Crystal record: LaCe3Pt16In4 (P-43m)

LaCe3Pt16In4 was modelled from CePt4In (F-43m) by replacing 25% of the Ce by La in an ordered pattern.

Structure relaxed by r2SCAN in our DFT code. Also run on that structure: the hybrid HSE06 (our DFT code). Relaxed separately: PBEsol (VASP) and the machine-learned potential MACE-MPA-0.

Computing times, on virtual CPUs of a shared AMD EPYC server
Method | k-points | One run
r2SCAN (our DFT code) | 4×4×4 | 2.6 min on 4 CPUs
r2SCAN (VASP) | 4×4×4 | not given
PBEsol (VASP) | 4×4×4 | not given
r2SCAN+rVV10 (our DFT code) | 4×4×4 | 2.2 min on 2 CPUs
HSE06 (our DFT code) | 4×4×4 | 3.5 min on 16 CPUs
MACE-MPA-0 | n/a | under 1 s on 1 CPU
One run is the wall time to compute the 24-atom cell from scratch, at fixed geometry with those k-points, plus any analysis of its bands, orbitals and charges, which differs between methods.

HSE06 tends to make a metal's bands too wide and its moments too large, so a GGA is often nearer to measurement. The density of states is a broadened average over interpolated bands, and can be 20% or more from the value at the Fermi level itself.

{"space_group": "P-43m (No. 215)", "abc_angstrom": [7.642, 7.642, 7.642], "angles": [90, 90, 90], "sites": [["In", "4e", 0.2522, 0.2522, 0.7478], ["La", "1a", 0, 0, 0], ["Ce", "3c", 0, 0.5, 0.5], ["Pt", "4e", 0.3759, 0.3759, 0.3759], ["Pt", "12i", 0.126, 0.126, 0.3785]]}

Property | Method and value
Formation energy (eV/atom) | r2SCAN gives −0.878, PBEsol gives −0.804, MACE-MPA-0 gives −0.830
Volume per atom (Å³) | r2SCAN gives 18.59, PBEsol gives 18.17, MACE-MPA-0 gives 18.96
Bulk modulus (GPa) | MACE-MPA-0 gives 156
Density of states within 0.4 eV of E_F (states/eV per atom) | r2SCAN gives 1.15, HSE06 gives 0.55

It has no band gap in r2SCAN, and the states at the Fermi level are mainly Ce f and Pt d. It has none in HSE06 either.

At 0 K, MACE-MPA-0 finds a vibration that is very soft or unstable.